Relaxed structures: SnSi4C5

In SnSi4C5, a fraction x of the Sn atoms was replaced by Ti. Every composition used one cell of 20 atoms with 2 of these sites, and the atoms and the lattice relaxed.

SnSi4C5 (Cm), relaxed in LDA (VASP):
{"group": "Cm", "cell": {"a": 5.477, "b": 3.163, "c": 13.112, "beta": 98.0}, "sites": [["C", "2a", 0.0026, 0, 0.0078], ["C", "2a", 0.1059, 0.5, 0.8178], ["C", "2a", 0.1933, 0, 0.5797], ["C", "2a", 0.2972, 0.5, 0.3915], ["C", "2a", 0.3999, 0, 0.1997], ["Si", "2a", 0.1462, 0, 0.4385], ["Si", "2a", 0.2489, 0.5, 0.2469], ["Si", "2a", 0.3516, 0, 0.055], ["Si", "2a", 0.4543, 0.5, 0.8631], ["Sn", "2a", 0.0501, 0.5, 0.6501]]}

TiSi4C5 (Cm), relaxed in LDA (VASP):
{"group": "Cm", "cell": {"a": 5.367, "b": 3.099, "c": 12.958, "beta": 97.92}, "sites": [["C", "2a", 0.0017, 0, 0.0049], ["C", "2a", 0.104, 0.5, 0.8115], ["C", "2a", 0.196, 0, 0.5885], ["C", "2a", 0.298, 0.5, 0.3943], ["C", "2a", 0.3998, 0, 0.1995], ["Si", "2a", 0.1475, 0, 0.4428], ["Si", "2a", 0.2491, 0.5, 0.2474], ["Si", "2a", 0.3509, 0, 0.0525], ["Si", "2a", 0.4525, 0.5, 0.857], ["Ti", "2a", 0.0504, 0.5, 0.6517]]}
